Relaxed structures: Ca2Pt3PdGe4

One point defect at a time was put into Ca2Pt3PdGe4: Ca vacancy; Ge vacancy (site 1 of 3); Pd-on-Pt antisite (4-fold site). The perfect cell has 30 atoms. Its lattice was held, and the atoms relaxed.

Ca2Pt3PdGe4 (P-4m2), relaxed in r2SCAN (our DFT code):
{"group": "P-4m2", "cell": {"a": 4.349, "c": 9.946}, "sites": [["Ca", "2g", 0, 0.5, 0.2531], ["Ge", "1c", 0.5, 0.5, 0.5], ["Ge", "1d", 0, 0, 0.5], ["Ge", "2g", 0, 0.5, 0.8719], ["Pd", "1a", 0, 0, 0], ["Pt", "1b", 0.5, 0.5, 0], ["Pt", "2g", 0, 0.5, 0.6255]]}

Ca2Pt3PdGe4 (started in P-4m2), relaxed in PBEsol (our DFT code) (doubtful: it relaxed to a cell whose proportions differ from the given one's by over 8%):
{"group": "C222", "cell": {"a": 6.095, "b": 6.097, "c": 9.972}, "sites": [["Ca", "4k", 0.25, 0.25, 0.2526], ["Ge", "2c", 0, 0.5, 0.5], ["Ge", "2d", 0, 0, 0.5], ["Ge", "4k", 0.25, 0.25, 0.8714], ["Pd", "2a", 0, 0, 0], ["Pt", "2b", 0, 0.5, 0], ["Pt", "4k", 0.25, 0.25, 0.627]]}

Ca2Pt3PdGe4 (P-4m2), relaxed in rev-vdW-DF2 (CP2K):
{"group": "P-4m2", "cell": {"a": 4.384, "c": 10.103}, "sites": [["Ca", "2g", 0, 0.5, 0.25], ["Ge", "1c", 0.5, 0.5, 0.5], ["Ge", "1d", 0, 0, 0.5], ["Ge", "2g", 0, 0.5, 0.8719], ["Pd", "1a", 0, 0, 0], ["Pt", "1b", 0.5, 0.5, 0], ["Pt", "2g", 0, 0.5, 0.6279]]}

A neutral Ca vacancy in Ca2Pt3PdGe4 (P-4m2), 30-atom cell, relaxed in r2SCAN (our DFT code):
29
Lattice="4.3493 -4.3493 0 -4.349 -8.6983 0 0 0 -9.9459" pbc="T T T"
Pd 0.008 -13.022 -9.926
Pd -0.007 -8.724 -9.926
Pt -2.165 -6.527 -9.933
Pt 2.175 -6.524 -9.934
Pt 2.165 -2.171 -9.933
Ge -2.174 -8.698 -8.665
Ge -2.182 -4.363 -8.673
Ge 2.182 -4.336 -8.673
Ca -0.002 -6.528 -7.422
Ca 0.003 -2.171 -7.422
Pt -2.174 -8.698 -6.226
Pt 2.149 -4.368 -6.226
Pt -2.149 -4.33 -6.226
Ge -0.007 -13.024 -5.019
Ge -2.155 -10.876 -5.013
Ge 0.007 -8.722 -5.019
Ge -2.194 -6.521 -5.013
Ge 2.175 -6.524 -4.949
Ge 0 -4.349 -4.943
Pt 0 -10.873 -3.724
Pt -0.014 -6.542 -3.713
Pt 0.014 -2.157 -3.713
Ca -2.174 -8.698 -2.531
Ca 2.167 -8.707 -2.51
Ca 2.183 -4.341 -2.51
Ge 0 -10.873 -1.266
Ge -0.002 -6.545 -1.257
Ge 0.002 -2.154 -1.257
Pd 0 -4.349 -0.015

A neutral Ca vacancy in Ca2Pt3PdGe4 (P-4m2), 30-atom cell, relaxed in PBEsol (our DFT code) (doubtful: it relaxed to a cell whose proportions differ from the given one's by over 8%):
29
Lattice="4.3115 -4.3115 0 -4.3095 -8.621 0 0 0 -9.9721" pbc="T T T"
Pd -4.302 -8.605 -9.964
Pd -0.006 -8.638 -9.964
Pt -2.147 -6.473 -9.966
Pt 2.156 -6.467 -9.955
Pt 2.148 -2.149 -9.966
Ge -2.154 -8.621 -8.681
Ge 2.142 -8.643 -8.688
Ge 2.171 -4.29 -8.688
Ca 0.001 -6.468 -7.449
Ca 0.001 -2.154 -7.449
Pt -2.154 -8.621 -6.255
Pt -2.125 -4.287 -6.253
Pt 2.126 -4.335 -6.253
Ge -0.006 -12.913 -5.034
Ge -2.139 -10.781 -5.029
Ge 0.009 -8.641 -5.034
Ge -2.169 -6.461 -5.029
Ge 2.156 -6.467 -4.956
Ge 0.001 -4.311 -4.949
Pt 0.002 -10.777 -3.725
Pt -0.015 -6.487 -3.707
Pt 0.016 -2.135 -3.707
Ca -2.154 -8.621 -2.534
Ca 2.15 -8.631 -2.508
Ca 2.163 -4.302 -2.508
Ge 0.002 -10.777 -1.277
Ge 0.002 -6.478 -1.266
Ge -0.001 -2.143 -1.266
Pd 0.001 -4.311 -0.005

A neutral Ge vacancy (site 1 of 3) in Ca2Pt3PdGe4 (P-4m2), 30-atom cell, relaxed in r2SCAN (our DFT code):
{"group": "C222", "cell": {"a": 6.151, "b": 18.452, "c": 9.946}, "sites": [["Ca", "4k", 0.25, 0.25, 0.7485], ["Ca", "8l", 0.2472, 0.0813, 0.2596], ["Ge", "2c", 0, 0.5, 0.5], ["Ge", "4h", 0, 0.1621, 0.5], ["Ge", "4h", 0, 0.3305, 0.5], ["Ge", "4k", 0.25, 0.25, 0.126], ["Ge", "8l", 0.2463, 0.0822, 0.8695], ["Pd", "2b", 0, 0.5, 0], ["Pd", "4g", 0, 0.1669, 0], ["Pt", "2a", 0, 0, 0], ["Pt", "4g", 0, 0.3365, 0], ["Pt", "4k", 0.25, 0.25, 0.3732], ["Pt", "8l", 0.243, 0.4153, 0.6257]]}

A neutral Ge vacancy (site 1 of 3) in Ca2Pt3PdGe4 (P-4m2), 30-atom cell, relaxed in PBEsol (our DFT code) (doubtful: it relaxed to a cell whose proportions differ from the given one's by over 8%):
{"group": "C222", "cell": {"a": 6.097, "b": 18.286, "c": 9.972}, "sites": [["Ca", "4k", 0.25, 0.25, 0.748], ["Ca", "8l", 0.2482, 0.0815, 0.2582], ["Ge", "2c", 0, 0.5, 0.5], ["Ge", "4h", 0, 0.1623, 0.5], ["Ge", "4h", 0, 0.3319, 0.5], ["Ge", "4k", 0.25, 0.25, 0.1276], ["Ge", "8l", 0.2467, 0.0825, 0.8689], ["Pd", "2b", 0, 0.5, 0], ["Pd", "4g", 0, 0.1669, 0], ["Pt", "2a", 0, 0, 0], ["Pt", "4g", 0, 0.3359, 0], ["Pt", "4k", 0.25, 0.25, 0.3732], ["Pt", "8l", 0.2464, 0.4166, 0.6261]]}

A neutral Pd-on-Pt antisite (4-fold site) in Ca2Pt3PdGe4 (P-4m2), 30-atom cell, relaxed in r2SCAN (our DFT code):
{"group": "C222", "cell": {"a": 6.151, "b": 18.452, "c": 9.946}, "sites": [["Ca", "4k", 0.25, 0.25, 0.7466], ["Ca", "8l", 0.2497, 0.4164, 0.253], ["Ge", "2c", 0, 0.5, 0.5], ["Ge", "2d", 0, 0, 0.5], ["Ge", "4h", 0, 0.1666, 0.5], ["Ge", "4h", 0, 0.3335, 0.5], ["Ge", "4k", 0.25, 0.25, 0.1281], ["Ge", "8l", 0.2485, 0.4163, 0.8724], ["Pd", "2a", 0, 0, 0], ["Pd", "2b", 0, 0.5, 0], ["Pd", "4g", 0, 0.1662, 0], ["Pt", "4g", 0, 0.3331, 0], ["Pt", "4k", 0.25, 0.25, 0.3748], ["Pt", "8l", 0.25, 0.4168, 0.6259]]}

A neutral Pd-on-Pt antisite (4-fold site) in Ca2Pt3PdGe4 (P-4m2), 30-atom cell, relaxed in PBEsol (our DFT code) (doubtful: it relaxed to a cell whose proportions differ from the given one's by over 8%):
{"group": "C222", "cell": {"a": 6.097, "b": 18.286, "c": 9.972}, "sites": [["Ca", "4k", 0.25, 0.25, 0.7473], ["Ca", "8l", 0.2496, 0.4164, 0.2524], ["Ge", "2c", 0, 0.5, 0.5], ["Ge", "2d", 0, 0, 0.5], ["Ge", "4h", 0, 0.1666, 0.5], ["Ge", "4h", 0, 0.3335, 0.5], ["Ge", "4k", 0.25, 0.25, 0.1285], ["Ge", "8l", 0.2498, 0.4166, 0.872], ["Pd", "2a", 0, 0, 0], ["Pd", "2b", 0, 0.5, 0], ["Pd", "4g", 0, 0.1666, 0], ["Pt", "4g", 0, 0.3335, 0], ["Pt", "4k", 0.25, 0.25, 0.3733], ["Pt", "8l", 0.2499, 0.4168, 0.6274]]}

A neutral Pd-on-Pt antisite (4-fold site) in Ca2Pt3PdGe4 (P-4m2), 30-atom cell, relaxed in rev-vdW-DF2 (CP2K):
{"group": "C222", "cell": {"a": 6.201, "b": 18.602, "c": 10.103}, "sites": [["Ca", "4k", 0.25, 0.25, 0.7497], ["Ca", "8l", 0.2496, 0.4164, 0.2501], ["Ge", "2c", 0, 0.5, 0.5], ["Ge", "2d", 0, 0, 0.5], ["Ge", "4h", 0, 0.1666, 0.5], ["Ge", "4h", 0, 0.3335, 0.5], ["Ge", "4k", 0.25, 0.25, 0.1281], ["Ge", "8l", 0.2488, 0.4164, 0.8724], ["Pd", "2a", 0, 0, 0], ["Pd", "2b", 0, 0.5, 0], ["Pd", "4g", 0, 0.1661, 0], ["Pt", "4g", 0, 0.333, 0], ["Pt", "4k", 0.25, 0.25, 0.3724], ["Pt", "8l", 0.25, 0.4168, 0.6282]]}
